Relaxed structures: Hf4NbC5

Films of Hf4NbC5 with (110) faces were cut to different thicknesses. Each has the bulk's composition, and bare surfaces. Indices refer to the conventional cell of the ordered crystal (I4/mmm). On the cubic axes of the simpler crystal in which Nb and Hf aren't told apart, (110) is of the type {100}. The in-plane lattice was held at the bulk's, and all atoms relaxed.

The (110) surface of Hf4NbC5 (I4/mmm), 4.6 Å film, relaxed in PBEsol (VASP):
20
Lattice="4.575 0 0 -2.2875 11.4103 0 0 0 15.2875" pbc="T T F"
C 2.287 0 6.531
C 0 2.229 6.511
Hf 2.287 2.266 6.548
C 2.287 4.555 6.516
C 0 6.855 6.516
Hf 0 9.144 6.548
C 2.287 9.181 6.511
Hf 0 4.555 6.56
Hf 2.287 6.855 6.56
Nb 0 0 6.66
Nb 2.287 0 8.627
Hf 0 2.266 8.74
Hf 2.287 4.555 8.727
Hf 0 6.855 8.727
Hf 2.287 9.144 8.74
C 0 0 8.757
C 2.287 2.229 8.777
C 0 4.555 8.772
C 2.287 6.855 8.772
C 0 9.181 8.777

The (110) surface of Hf4NbC5 (I4/mmm), 6.9 Å film, relaxed in PBEsol (VASP):
30
Lattice="4.575 0 0 -2.2875 11.4103 0 0 0 17.575" pbc="T T F"
C 2.287 0 6.541
C 0 2.231 6.484
C 2.287 4.555 6.47
C 0 6.855 6.47
C 2.287 9.18 6.484
Hf 2.287 2.261 6.57
Hf 0 4.557 6.573
Hf 2.287 6.854 6.573
Hf 0 9.15 6.57
Nb 0 0 6.71
C 0 0 8.787
Nb 2.287 0 8.787
C 2.287 2.241 8.787
Hf 0 2.284 8.787
C 0 4.559 8.787
Hf 2.287 4.56 8.787
Hf 0 6.85 8.787
C 2.287 6.851 8.787
Hf 2.287 9.126 8.787
C 0 9.169 8.787
Nb 0 0 10.865
C 2.287 0 11.034
Hf 2.287 2.261 11.005
Hf 0 4.557 11.002
Hf 2.287 6.854 11.002
Hf 0 9.15 11.005
C 0 2.231 11.091
C 2.287 4.555 11.105
C 0 6.855 11.105
C 2.287 9.18 11.091

The (110) surface of Hf4NbC5 (I4/mmm), 9.1 Å film, relaxed in PBEsol (VASP):
40
Lattice="4.575 0 0 -2.2875 11.4103 0 0 0 19.8625" pbc="T T F"
C 0 2.221 6.489
C 2.287 4.553 6.453
C 0 6.858 6.453
C 2.287 9.189 6.489
C 2.287 0 6.559
Hf 2.287 2.251 6.575
Hf 0 4.555 6.557
Hf 2.287 6.855 6.557
Hf 0 9.16 6.575
Nb 0 0 6.717
C 0 0 8.782
Nb 2.287 0 8.843
C 2.287 2.246 8.775
Hf 0 2.288 8.815
C 0 4.558 8.768
Hf 2.287 4.563 8.794
Hf 0 6.848 8.794
C 2.287 6.852 8.768
Hf 2.287 9.122 8.815
C 0 9.164 8.775
Nb 0 0 11.019
Hf 2.287 2.288 11.047
Hf 0 9.122 11.047
C 2.287 0 11.08
C 0 2.246 11.087
Hf 0 4.563 11.068
C 2.287 4.558 11.094
Hf 2.287 6.848 11.068
C 0 6.852 11.094
C 2.287 9.164 11.087
Nb 2.287 0 13.146
C 0 0 13.303
Hf 0 2.251 13.287
Hf 2.287 4.555 13.306
Hf 0 6.855 13.306
Hf 2.287 9.16 13.287
C 2.287 2.221 13.373
C 0 4.553 13.409
C 2.287 6.858 13.409
C 0 9.189 13.373
